Computed properties of TaMo3S7Te (P3m1)

The starting structure is that of MoS2 (P6_3/mmc), with 1/8 of the S replaced by Te and 1/4 of the Mo replaced by Ta in one ordered arrangement.

How was it computed?
r2SCAN+D3(BJ): meta-GGA DFT (VASP), gave the structure
rev-vdW-DF2: plane-wave DFT (Quantum ESPRESSO), relaxed for itself

Computing times, on virtual CPUs of a shared AMD EPYC server
Method | k-points | One run
r2SCAN+D3(BJ) (VASP) | 12×12×1 | not given
r2SCAN+D3(BJ) (GPAW) | 12×12×1 | 19 min on 8 CPUs
rev-vdW-DF2 (Quantum ESPRESSO) | 12×12×1 | not given
mBEEF (VASP) | 12×12×1 | not given
HSE06+D3(BJ) (VASP) | 12×12×1 | not given
One run is the wall time to compute the 12-atom cell from scratch, at fixed geometry with those k-points, plus any analysis of its bands, orbitals and charges, which differs between methods. HSE06+D3(BJ) (VASP) takes its exact exchange from every second k-point along each axis.

The formation energy's elemental references include the S8 molecule. The density of states is a broadened average over interpolated bands, and can be 20% or more from the value at the Fermi level itself. The k-mesh alone can make changes of about 3% in the density of states, so its trend here is hardly resolved.

Where are the atoms?
The crystal is trigonal (P3m1). Its primitive cell in fractional coordinates:
a, b, c = 3.252, 3.252, 24.876 Å; α, β, γ = 90°, 90°, 120°
S 0.6667 0.3333 0.182
S 0 0 0.4472
S 0.6667 0.3333 0.0555
S 0 0 0.811
S 0.6667 0.3333 0.6889
S 0 0 0.9337
S 0.6667 0.3333 0.5662
Mo 0.6667 0.3333 0.3877
Mo 0 0 0.6274
Mo 0.6667 0.3333 0.8723
Te 0 0 0.3096
Ta 0 0 0.1186

What does the calculation predict?
Property | Method and value
Formation energy (eV/atom) | r2SCAN+D3(BJ) gives −0.981, rev-vdW-DF2 gives −0.946
Volume per atom (Å³) | r2SCAN+D3(BJ) gives 18.99, rev-vdW-DF2 gives 19.00
Density of states within 0.4 eV of E_F (states/eV per atom) | r2SCAN+D3(BJ) gives 0.21, rev-vdW-DF2 gives 0.26

It has no band gap in r2SCAN+D3(BJ), and the states at the Fermi level are mainly Ta d and S p. It has none in HSE06+D3(BJ) either.